Relaxed structures from a DFT study of interstitial Mo in HfO2 (Pca21)

They can include metastable forms and reference structures, such as a clean host or a free molecule. Learned potentials proposed many of the starting structures, and made any amorphous part.

A periodic cell (Hf32MoO64, charge +5, net moment 1 μB), relaxed in DD-RSH-CAM:
97
Lattice="10.4923 0 0 5.2462 -10.0601 0 5.2462 0 -10.1175" pbc="T T T"
Hf 10.679 -8.852 -10.072
Hf 18.621 -6.073 -10.115
Hf 10.678 -3.758 -10.103
Mo 13.97 -8.736 -9.953
Hf 7.929 -1.498 -9.996
Hf 13.509 -1.251 -10.03
Hf 16.713 -8.818 -9.887
O 15.133 -9.929 -9
O 12.597 -9.75 -9.028
O 15.146 -0.179 -8.915
O 17.879 -9.935 -8.769
O 11.896 -5.126 -8.807
O 17.176 -5.134 -8.813
O 14.536 -4.936 -8.844
O 9.313 -4.78 -8.816
O 13.848 -7.406 -8.581
O 6.221 -2.618 -8.593
O 8.665 -7.237 -8.456
O 11.323 -2.706 -8.402
O 11.265 -7.8 -8.26
O 13.995 -2.338 -8.309
O 8.68 -2.187 -8.281
O 16.618 -7.752 -8.149
Hf 10.279 -6.193 -7.57
Hf 15.605 -6.146 -7.536
Hf 7.721 -3.853 -7.54
Hf 12.918 -3.828 -7.508
Hf 5.133 -1.377 -7.388
Hf 10.373 -1.252 -7.43
Hf 12.891 -8.629 -7.151
Hf 18.36 -8.616 -7.194
O 14.253 -9.957 -6.361
O 6.409 -0.062 -6.362
O 9.051 -10.005 -6.257
O 6.411 -5.179 -6.282
O 11.647 -5.2 -6.288
O 9.027 -4.881 -6.267
O 14.309 -4.875 -6.298
O 11.648 -0.062 -6.332
O 14.642 -7.403 -6.091
O 9.457 -7.416 -5.987
O 6.931 -2.72 -5.956
O 12.248 -2.784 -5.863
O 9.654 -2.248 -5.796
O 4.382 -2.285 -5.708
O 17.432 -7.765 -5.591
O 12.116 -7.738 -5.587
Hf 15.761 -8.884 -5.074
Hf 7.96 -1.202 -5.052
Hf 10.515 -8.921 -4.964
Hf 13.235 -6.135 -4.983
Hf 5.367 -3.869 -4.971
Hf 10.594 -3.872 -5.003
Hf 13.198 -1.23 -4.998
Hf 7.997 -6.149 -4.933
O 14.428 -9.885 -3.82
O 11.834 -5.239 -3.76
O 14.47 -4.853 -3.782
O 6.553 -0.22 -3.821
O 11.768 -0.196 -3.849
O 9.163 -9.89 -3.715
O 6.624 -5.173 -3.74
O 9.264 -4.882 -3.744
O 8.591 -7.244 -3.257
O 13.865 -7.236 -3.348
O 11.211 -2.825 -3.319
O 8.559 -2.191 -3.332
O 5.88 -7.881 -3.247
O 11.15 -7.94 -3.205
O 5.95 -2.828 -3.232
O 3.321 -2.186 -3.241
Hf 7.545 -8.909 -2.685
Hf 12.951 -8.92 -2.591
Hf 12.91 -3.863 -2.564
Hf 10.349 -6.258 -2.495
Hf 5.047 -6.194 -2.489
Hf 7.709 -3.794 -2.491
Hf 5.065 -1.186 -2.485
Hf 10.29 -1.16 -2.534
O 9.092 -4.901 -1.257
O 3.853 -4.782 -1.273
O 1.129 -0.12 -1.278
O 8.833 -9.919 -1.224
O 14.311 -9.863 -1.237
O 6.451 -5.151 -1.238
O 11.682 -5.247 -1.236
O 6.477 -0.168 -1.231
O 12.613 -7.71 -0.909
O 9.783 -2.282 -0.859
O 7.286 -7.789 -0.78
O 12.339 -2.937 -0.842
O 4.643 -7.127 -0.704
O 7.184 -2.833 -0.713
O 4.451 -2.143 -0.717
O 9.897 -7.425 -0.63
Hf 7.923 -5.935 -0.001
Hf 10.666 -3.894 -0.013

A periodic cell (Hf32MoO64, charge +4, net moment 2 μB), relaxed in DD-RSH-CAM:
97
Lattice="10.4923 0 0 5.2462 -10.0601 0 5.2462 0 -10.1175" pbc="T T T"
Hf 10.686 -8.865 -10.081
Hf 10.686 -3.788 -10.11
Hf 8.002 -1.409 -10.09
Hf 13.471 -1.222 -10.057
Hf 16.614 -8.81 -9.936
Mo 13.938 -8.691 -9.875
O 15.084 -9.97 -8.995
O 12.514 -9.832 -8.99
O 15.061 -0.129 -8.906
O 17.789 -9.934 -8.804
O 17.175 -5.16 -8.83
O 11.903 -5.149 -8.821
O 14.529 -4.876 -8.848
O 9.306 -4.785 -8.829
O 13.834 -7.326 -8.481
O 6.103 -2.723 -8.483
O 8.649 -7.221 -8.441
O 11.274 -2.748 -8.375
O 11.228 -7.823 -8.256
O 13.906 -2.276 -8.288
O 8.627 -2.175 -8.313
O 16.59 -7.768 -8.17
Hf 10.282 -6.184 -7.58
Hf 15.591 -6.146 -7.554
Hf 7.707 -3.846 -7.559
Hf 12.913 -3.837 -7.524
Hf 5.081 -1.358 -7.414
Hf 10.337 -1.258 -7.447
Hf 18.336 -8.645 -7.252
Hf 12.84 -8.683 -7.202
O 14.241 -9.942 -6.36
O 9.029 -9.991 -6.27
O 6.42 -5.201 -6.291
O 11.654 -5.218 -6.294
O 9.036 -4.877 -6.283
O 14.309 -4.861 -6.31
O 6.379 -0.095 -6.346
O 11.636 -0.095 -6.338
O 9.506 -7.389 -5.972
O 14.753 -7.346 -6.005
O 6.995 -2.77 -5.892
O 12.277 -2.821 -5.833
O 9.671 -2.24 -5.785
O 4.407 -2.27 -5.704
O 6.997 -7.81 -5.599
O 12.171 -7.776 -5.585
Hf 15.784 -8.883 -5.071
Hf 10.52 -8.908 -4.972
Hf 8.004 -6.156 -4.956
Hf 13.256 -6.143 -4.997
Hf 5.383 -3.875 -4.985
Hf 10.604 -3.882 -5.008
Hf 7.967 -1.202 -5.044
Hf 13.199 -1.231 -5.008
O 9.177 -9.895 -3.752
O 14.448 -9.885 -3.819
O 6.627 -5.183 -3.752
O 11.848 -5.237 -3.768
O 9.263 -4.884 -3.758
O 14.481 -4.854 -3.786
O 6.571 -0.208 -3.814
O 11.795 -0.204 -3.836
O 8.597 -7.242 -3.257
O 13.862 -7.224 -3.323
O 11.205 -2.839 -3.298
O 8.564 -2.177 -3.307
O 5.9 -7.897 -3.238
O 11.15 -7.941 -3.199
O 5.95 -2.829 -3.235
O 3.317 -2.18 -3.234
Hf 7.598 -8.926 -2.66
Hf 12.966 -8.914 -2.593
Hf 12.918 -3.866 -2.556
Hf 10.345 -6.253 -2.488
Hf 5.064 -6.21 -2.495
Hf 7.699 -3.796 -2.507
Hf 5.064 -1.162 -2.491
Hf 10.305 -1.16 -2.529
O 8.882 -9.937 -1.277
O 6.473 -5.167 -1.252
O 3.867 -4.79 -1.278
O 9.115 -4.843 -1.276
O 1.15 -0.139 -1.271
O 14.331 -9.846 -1.249
O 11.704 -5.231 -1.249
O 6.514 -0.185 -1.234
O 12.594 -7.722 -0.898
O 7.277 -7.792 -0.761
O 12.371 -2.922 -0.802
O 9.801 -2.24 -0.82
O 4.641 -7.135 -0.701
O 7.199 -2.852 -0.702
O 4.514 -2.159 -0.737
O 9.855 -7.287 -0.607
Hf 13.37 -6.083 -0.004
Hf 7.981 -5.921 -0.021
Hf 10.678 -3.876 -0.014

A periodic cell (Hf32MoO64, charge +3, net moment 3 μB), relaxed in DD-RSH-CAM:
97
Lattice="10.4923 0 0 5.2462 -10.0601 0 5.2462 0 -10.1175" pbc="T T T"
Hf 10.652 -8.851 -10.079
Hf 18.595 -6.106 -10.114
Hf 10.686 -3.811 -10.103
Hf 13.428 -1.223 -10.07
Hf 16.485 -8.838 -9.951
Hf 8.059 -1.406 -10.049
Mo 13.845 -8.686 -9.913
O 15.018 -10.05 -9.012
O 12.438 -9.862 -8.995
O 17.648 -10.019 -8.799
O 11.906 -5.154 -8.819
O 17.165 -5.163 -8.826
O 9.301 -4.805 -8.829
O 14.539 -4.843 -8.843
O 14.931 -0.019 -8.849
O 6.109 -2.704 -8.471
O 13.815 -7.254 -8.429
O 8.643 -7.223 -8.413
O 11.282 -2.768 -8.368
O 11.224 -7.82 -8.257
O 13.904 -2.254 -8.294
O 8.646 -2.21 -8.286
O 16.577 -7.792 -8.199
Hf 10.296 -6.182 -7.565
Hf 15.573 -6.164 -7.563
Hf 7.706 -3.863 -7.547
Hf 12.929 -3.835 -7.526
Hf 10.37 -1.23 -7.487
Hf 5.076 -1.317 -7.439
Hf 18.334 -8.717 -7.33
Hf 12.865 -8.69 -7.244
O 14.269 -9.923 -6.363
O 9.049 -9.967 -6.259
O 6.424 -5.209 -6.292
O 11.67 -5.213 -6.291
O 9.046 -4.863 -6.283
O 14.318 -4.859 -6.308
O 6.399 -0.105 -6.347
O 11.667 -0.122 -6.322
O 9.594 -7.334 -5.914
O 14.823 -7.315 -5.946
O 7.042 -2.793 -5.861
O 12.314 -2.833 -5.816
O 9.712 -2.21 -5.772
O 7.058 -7.839 -5.657
O 4.444 -2.251 -5.735
O 12.237 -7.8 -5.593
Hf 15.822 -8.883 -5.075
Hf 10.549 -8.9 -4.976
Hf 8.017 -6.174 -4.975
Hf 13.269 -6.144 -4.993
Hf 5.396 -3.869 -4.991
Hf 10.617 -3.865 -5.007
Hf 7.995 -1.195 -5.048
Hf 13.219 -1.223 -5.013
O 9.198 -9.89 -3.761
O 14.468 -9.873 -3.816
O 6.644 -5.185 -3.757
O 11.866 -5.227 -3.764
O 9.272 -4.878 -3.762
O 14.503 -4.858 -3.783
O 6.591 -0.204 -3.813
O 11.818 -0.208 -3.827
O 5.906 -7.876 -3.288
O 8.595 -7.238 -3.26
O 13.849 -7.21 -3.288
O 11.204 -2.84 -3.276
O 3.331 -2.197 -3.262
O 8.569 -2.171 -3.294
O 11.16 -7.93 -3.199
O 5.956 -2.833 -3.241
Hf 7.597 -8.92 -2.646
Hf 12.963 -8.909 -2.585
Hf 5.072 -6.207 -2.496
Hf 10.334 -6.245 -2.491
Hf 12.929 -3.862 -2.545
Hf 7.7 -3.803 -2.512
Hf 5.057 -1.166 -2.493
Hf 10.309 -1.153 -2.526
O 8.859 -9.992 -1.308
O 6.465 -5.155 -1.25
O 3.851 -4.809 -1.27
O 9.11 -4.842 -1.268
O 1.108 -0.086 -1.282
O 14.302 -9.854 -1.242
O 11.699 -5.23 -1.242
O 6.496 -0.193 -1.242
O 12.558 -7.764 -0.852
O 7.182 -7.724 -0.816
O 12.385 -2.898 -0.795
O 4.528 -2.202 -0.754
O 9.806 -2.214 -0.794
O 4.601 -7.146 -0.712
O 7.201 -2.852 -0.707
O 9.824 -7.306 -0.642
Hf 7.988 -5.956 -0.003
Hf 10.682 -3.86 -0.009

A periodic cell (Hf32MoO64, charge +2), relaxed in DD-RSH-CAM:
97
Lattice="10.4923 0 0 5.2462 -10.0601 0 5.2462 0 -10.1175" pbc="T T T"
Hf 16.038 -8.923 -10.073
Hf 10.528 -8.82 -10.063
Hf 18.493 -6.179 -10.102
Hf 10.638 -3.839 -10.067
Hf 15.9 -3.84 -10.089
Hf 13.305 -1.199 -10.081
Hf 8.078 -1.349 -10.016
Mo 13.29 -8.74 -9.948
O 14.614 -9.951 -8.814
O 19.822 -9.905 -8.793
O 11.894 -5.177 -8.821
O 17.128 -5.193 -8.822
O 9.269 -4.87 -8.835
O 14.512 -4.862 -8.84
O 11.978 -0.161 -8.82
O 6.812 -0.073 -8.817
O 13.825 -7.333 -8.472
O 11.274 -7.823 -8.377
O 8.618 -7.258 -8.368
O 16.488 -7.858 -8.333
O 6.016 -2.789 -8.349
O 11.227 -2.835 -8.3
O 8.636 -2.264 -8.293
O 13.855 -2.201 -8.293
Hf 10.311 -6.21 -7.567
Hf 15.558 -6.223 -7.588
Hf 18.215 -8.874 -7.527
Hf 7.685 -3.889 -7.539
Hf 12.938 -3.84 -7.53
Hf 5.066 -1.201 -7.521
Hf 10.346 -1.215 -7.51
Hf 12.935 -8.884 -7.32
O 14.295 -9.958 -6.252
O 9.042 -9.908 -6.265
O 6.411 -5.234 -6.311
O 11.684 -5.215 -6.298
O 9.057 -4.869 -6.306
O 14.315 -4.877 -6.309
O 6.406 -0.157 -6.269
O 11.679 -0.186 -6.291
O 14.895 -7.311 -5.918
O 17.597 -7.873 -5.796
O 9.723 -7.247 -5.838
O 7.131 -2.864 -5.778
O 12.38 -2.86 -5.767
O 4.506 -2.204 -5.782
O 9.756 -2.212 -5.753
O 12.306 -7.841 -5.702
Hf 15.865 -8.896 -5.062
Hf 8.011 -6.204 -5.052
Hf 10.587 -8.874 -4.984
Hf 13.271 -6.182 -5.013
Hf 5.396 -3.872 -5.029
Hf 10.641 -3.872 -5.016
Hf 8.018 -1.228 -4.971
Hf 13.263 -1.208 -5.013
O 14.525 -9.885 -3.753
O 6.657 -5.196 -3.776
O 11.884 -5.225 -3.761
O 9.269 -4.857 -3.773
O 14.532 -4.872 -3.774
O 6.64 -0.172 -3.765
O 11.877 -0.193 -3.762
O 9.243 -9.891 -3.734
O 5.95 -7.848 -3.375
O 8.608 -7.224 -3.34
O 13.843 -7.224 -3.283
O 5.984 -2.809 -3.278
O 11.181 -7.889 -3.218
O 11.203 -2.84 -3.244
O 3.349 -2.205 -3.246
O 8.613 -2.159 -3.203
Hf 7.644 -8.837 -2.631
Hf 12.947 -8.884 -2.523
Hf 5.079 -6.224 -2.484
Hf 10.293 -6.219 -2.51
Hf 12.932 -3.869 -2.52
Hf 7.678 -3.826 -2.521
Hf 5.082 -1.182 -2.503
Hf 10.339 -1.16 -2.482
O 6.407 -5.096 -1.263
O 9.081 -4.815 -1.265
O 6.557 -10.04 -1.165
O 9.085 -9.881 -1.175
O 14.325 -9.866 -1.228
O 11.646 -5.234 -1.227
O 3.793 -4.845 -1.248
O 6.488 -0.217 -1.244
O 6.901 -7.553 -0.997
O 12.349 -7.847 -0.764
O 9.539 -7.344 -0.751
O 4.417 -7.203 -0.76
O 12.373 -2.872 -0.755
O 7.178 -2.852 -0.694
O 4.536 -2.203 -0.739
O 9.825 -2.135 -0.698
Hf 7.975 -6.009 -0.023

A periodic cell (Hf32MoO64, charge +1, net moment 1 μB), relaxed in DD-RSH-CAM:
97
Lattice="10.4923 0 0 5.2462 -10.0601 0 5.2462 0 -10.1175" pbc="T T T"
Hf 10.655 -8.852 -10.082
Hf 18.543 -6.167 -10.108
Hf 10.662 -3.838 -10.098
Hf 8.088 -1.324 -10.061
Hf 13.345 -1.189 -10.098
Hf 16.182 -8.88 -10.031
Mo 13.599 -8.663 -9.891
O 14.823 -10.057 -8.94
O 6.939 0.001 -8.894
O 19.937 -9.93 -8.822
O 11.896 -5.183 -8.831
O 17.143 -5.185 -8.836
O 9.285 -4.836 -8.841
O 14.53 -4.822 -8.847
O 12.132 -0.114 -8.812
O 6.035 -2.767 -8.387
O 11.186 -7.844 -8.278
O 16.508 -7.845 -8.28
O 8.597 -7.201 -8.341
O 13.784 -7.209 -8.337
O 11.254 -2.824 -8.341
O 8.639 -2.243 -8.3
O 13.868 -2.201 -8.297
Hf 10.308 -6.184 -7.564
Hf 15.564 -6.191 -7.579
Hf 7.699 -3.87 -7.561
Hf 12.945 -3.843 -7.552
Hf 18.273 -8.841 -7.504
Hf 5.07 -1.228 -7.515
Hf 10.379 -1.22 -7.527
Hf 12.863 -8.814 -7.343
O 9.057 -9.912 -6.282
O 14.297 -9.915 -6.335
O 6.431 -5.216 -6.307
O 11.692 -5.205 -6.303
O 14.324 -4.851 -6.313
O 9.059 -4.85 -6.302
O 11.691 -0.167 -6.314
O 6.397 -0.146 -6.295
O 14.948 -7.251 -5.862
O 7.132 -7.878 -5.761
O 9.725 -7.234 -5.821
O 7.116 -2.834 -5.811
O 12.365 -2.844 -5.802
O 4.5 -2.211 -5.788
O 9.757 -2.195 -5.763
O 12.321 -7.834 -5.637
Hf 15.872 -8.885 -5.084
Hf 10.592 -8.871 -4.983
Hf 8.026 -6.202 -5.03
Hf 13.291 -6.171 -5.01
Hf 5.408 -3.866 -5.023
Hf 10.644 -3.864 -5.019
Hf 8.021 -1.193 -5.029
Hf 13.259 -1.201 -5.035
O 9.243 -9.897 -3.779
O 14.51 -9.874 -3.801
O 6.667 -5.196 -3.775
O 11.896 -5.218 -3.772
O 9.281 -4.868 -3.777
O 14.541 -4.868 -3.779
O 6.635 -0.184 -3.789
O 11.868 -0.202 -3.81
O 5.931 -7.87 -3.347
O 8.607 -7.24 -3.301
O 13.843 -7.207 -3.258
O 5.971 -2.828 -3.271
O 11.205 -2.847 -3.259
O 3.345 -2.211 -3.286
O 8.584 -2.164 -3.261
O 11.176 -7.91 -3.198
Hf 7.634 -8.889 -2.611
Hf 12.961 -8.892 -2.543
Hf 5.092 -6.227 -2.488
Hf 10.311 -6.229 -2.498
Hf 12.945 -3.865 -2.529
Hf 7.694 -3.818 -2.521
Hf 5.07 -1.174 -2.513
Hf 10.328 -1.155 -2.517
O 8.954 -9.966 -1.303
O 6.437 -5.124 -1.264
O 3.822 -4.847 -1.262
O 9.097 -4.821 -1.274
O 6.485 -0.212 -1.256
O 1.151 -0.096 -1.274
O 14.315 -9.86 -1.249
O 11.68 -5.226 -1.245
O 7.028 -7.634 -0.966
O 12.469 -7.824 -0.79
O 12.391 -2.877 -0.771
O 4.544 -2.223 -0.775
O 9.716 -7.275 -0.692
O 4.529 -7.181 -0.71
O 7.189 -2.847 -0.71
O 9.807 -2.172 -0.744
Hf 8.003 -6.03 -0.007
Hf 10.672 -3.843 -0.001

A periodic cell (Hf32MoO64), relaxed in DD-RSH-CAM:
97
Lattice="10.4923 0 0 5.2462 -10.0601 0 5.2462 0 -10.1175" pbc="T T T"
Hf 10.706 -8.848 -10.076
Hf 18.54 -6.169 -10.107
Hf 13.232 -6.073 -10.095
Hf 10.657 -3.84 -10.093
Hf 8.074 -1.325 -10.077
Hf 13.342 -1.179 -10.102
Hf 16.172 -8.853 -9.999
Mo 13.666 -8.663 -9.92
O 9.601 -0.04 -8.954
O 6.946 -0.005 -8.908
O 19.954 -9.931 -8.837
O 11.878 -5.192 -8.813
O 17.137 -5.184 -8.834
O 9.274 -4.829 -8.836
O 14.529 -4.801 -8.833
O 12.144 -0.112 -8.798
O 6.03 -2.768 -8.394
O 8.588 -7.187 -8.327
O 13.825 -7.179 -8.314
O 11.256 -2.826 -8.341
O 8.637 -2.244 -8.295
O 13.864 -2.195 -8.296
O 11.157 -7.844 -8.243
O 16.515 -7.837 -8.247
Hf 10.301 -6.17 -7.554
Hf 15.564 -6.174 -7.568
Hf 7.695 -3.863 -7.56
Hf 12.945 -3.844 -7.553
Hf 18.277 -8.833 -7.499
Hf 5.07 -1.231 -7.517
Hf 10.382 -1.221 -7.526
Hf 12.861 -8.792 -7.398
O 14.301 -9.904 -6.359
O 9.064 -9.909 -6.293
O 6.434 -5.206 -6.294
O 11.689 -5.198 -6.294
O 9.056 -4.844 -6.295
O 14.321 -4.843 -6.301
O 11.699 -0.167 -6.311
O 6.403 -0.148 -6.309
O 7.142 -7.877 -5.757
O 9.73 -7.225 -5.81
O 14.969 -7.235 -5.841
O 7.113 -2.823 -5.816
O 12.368 -2.837 -5.802
O 4.502 -2.213 -5.792
O 9.758 -2.189 -5.758
O 12.336 -7.834 -5.643
Hf 15.879 -8.883 -5.083
Hf 10.605 -8.87 -4.995
Hf 8.028 -6.207 -5.015
Hf 13.298 -6.181 -5.004
Hf 5.41 -3.861 -5.009
Hf 10.647 -3.858 -5.016
Hf 8.021 -1.177 -5.05
Hf 13.261 -1.189 -5.03
O 9.265 -9.908 -3.803
O 14.503 -9.872 -3.816
O 6.677 -5.199 -3.763
O 11.907 -5.213 -3.774
O 9.286 -4.866 -3.776
O 14.555 -4.88 -3.771
O 6.639 -0.187 -3.795
O 11.865 -0.21 -3.804
O 5.914 -7.875 -3.357
O 8.609 -7.247 -3.3
O 11.201 -2.852 -3.259
O 5.971 -2.834 -3.269
O 3.349 -2.232 -3.307
O 8.571 -2.17 -3.275
O 11.181 -7.905 -3.21
O 13.839 -7.207 -3.244
Hf 7.633 -8.891 -2.554
Hf 12.952 -8.892 -2.539
Hf 5.106 -6.242 -2.473
Hf 10.301 -6.232 -2.497
Hf 12.946 -3.87 -2.526
Hf 7.696 -3.821 -2.504
Hf 5.064 -1.174 -2.517
Hf 10.313 -1.158 -2.532
O 8.92 -10.057 -1.361
O 14.302 -9.866 -1.26
O 6.416 -5.103 -1.261
O 3.81 -4.858 -1.26
O 9.088 -4.835 -1.269
O 6.464 -0.198 -1.252
O 1.107 -0.131 -1.279
O 11.676 -5.227 -1.249
O 7.014 -7.595 -1.022
O 12.475 -7.815 -0.793
O 12.376 -2.886 -0.778
O 4.535 -2.251 -0.788
O 9.787 -2.188 -0.757
O 9.754 -7.253 -0.714
O 4.535 -7.181 -0.687
O 7.179 -2.833 -0.709
Hf 10.655 -3.853 -0.011
